Relaxed structures: LaPdGaAl2

In LaPdGaAl2, every Pd atom was replaced by Cu, Zn or Au. Each began in the structure of LaPdGaAl2, and the atoms and the lattice relaxed within its symmetry.

LaCuGaAl2 (Imm2), relaxed in PBEsol:
{"group": "Imm2", "cell": {"a": 4.245, "b": 4.277, "c": 10.435}, "sites": [["Al", "2a", 0, 0, 0.4088], ["Al", "2b", 0, 0.5, 0.2529], ["Cu", "2a", 0, 0, 0.638], ["Ga", "2b", 0, 0.5, 0.754], ["La", "2a", 0, 0, 0.0043]]}

LaZnGaAl2 (Imm2), relaxed in PBEsol:
{"group": "Imm2", "cell": {"a": 4.28, "b": 4.309, "c": 10.689}, "sites": [["Al", "2a", 0, 0, 0.4001], ["Al", "2b", 0, 0.5, 0.2578], ["Ga", "2b", 0, 0.5, 0.7588], ["La", "2a", 0, 0, 0.0125], ["Zn", "2a", 0, 0, 0.6288]]}

LaCuGaAl2 (Imm2), held on the lattice of LaPdGaAl2, relaxed in r2SCAN:
{"group": "Imm2", "cell": {"a": 4.327, "b": 4.408, "c": 10.634}, "sites": [["Al", "2a", 0, 0, 0.4074], ["Al", "2b", 0, 0.5, 0.2536], ["Cu", "2a", 0, 0, 0.6386], ["Ga", "2b", 0, 0.5, 0.7538], ["La", "2a", 0, 0, 0.0047]]}

LaCuGaAl2 (Imm2), held on the lattice of LaPdGaAl2, relaxed in PBEsol:
{"group": "Imm2", "cell": {"a": 4.301, "b": 4.377, "c": 10.543}, "sites": [["Al", "2a", 0, 0, 0.4088], ["Al", "2b", 0, 0.5, 0.2531], ["Cu", "2a", 0, 0, 0.639], ["Ga", "2b", 0, 0.5, 0.753], ["La", "2a", 0, 0, 0.0041]]}
